NbWMo2Si8 (Pmmm)

NbWMo2Si8 was modelled from TaWMo2Si8 (Pmmm; itself made from WMoSi4 by substitution) by replacing Ta by Nb.

How was it computed?
Structure relaxed by r2SCAN in our DFT code. Relaxed separately: the hybrid HSE06 (our DFT code).

Computing times, on virtual CPUs of a shared AMD EPYC server
Method | k-points | One run
r2SCAN (our DFT code) | 11×5×4 | 61 s on 1 CPU
r2SCAN+SOC (our DFT code) | 11×5×4 | 60 s on 2 CPUs
HSE06 (our DFT code) | 10×5×4 | 55 s on 4 CPUs
HSEsol (our DFT code) | 10×5×4 | 55 s on 4 CPUs
One run is the wall time to compute the 12-atom cell from scratch, at fixed geometry with those k-points, plus any analysis of its bands, orbitals and charges, which differs between methods.

The resistivity is only the part that phonons cause in a perfect, ordered crystal, by the Boltzmann equation with harmonic phonons and no thermal expansion. In tests, half of 74 compounds measured 1.1 to 2 times r2SCAN's value, or 1.2 to 2.1 times PBEsol's, in part from their defects. A quarter measured more, carbides often several times as much, and a few about a third less than was computed. Spin-orbit coupling is left out, and can matter with W: in tests with Ta, W, Re, Ir and Pt, leaving it out put the resistivity 4 to 36% low. The mean over directions is the inverse of the mean conductivity, and is near a polycrystal's value. HSE06 tends to make a metal's bands too wide and its moments too large, so a GGA is often nearer to measurement.

Where are the atoms?
The crystal is orthorhombic (Pmmm). Its primitive cell in POSCAR format:
NbWMo2Si8
1.0
3.2158 0 0
0 6.45 0
0 0 7.9111
Si Mo Nb W
8 2 1 1
Direct
0.5 0.5 0.1643
0 0.254 0.6678
0 0.254 0.3322
0.5 0.5 0.8357
0.5 0 0.1626
0 0.746 0.6678
0 0.746 0.3322
0.5 0 0.8374
0 0.2518 0
0 0.7482 0
0.5 0 0.5
0.5 0.5 0.5

What is known of its stability?
At 0 K, r2SCAN finds no imaginary vibration in a supercell of 192 atoms.

What does the calculation predict?
Property | Method and value
Formation energy (eV/atom) | r2SCAN gives −0.418, HSE06 gives −0.489
Volume per atom (Å³) | r2SCAN gives 13.67, HSE06 gives 13.57
Resistivity from phonons at 300 K (mean over directions), in μΩ cm | r2SCAN gives 25.3

It has no band gap in r2SCAN, and the states at the Fermi level are mainly Mo d and Nb d. It has none in HSE06 or HSEsol either. Local-orbital optB88-vdW in the program CP2K disagrees on the formation energy, giving −0.235 eV/atom.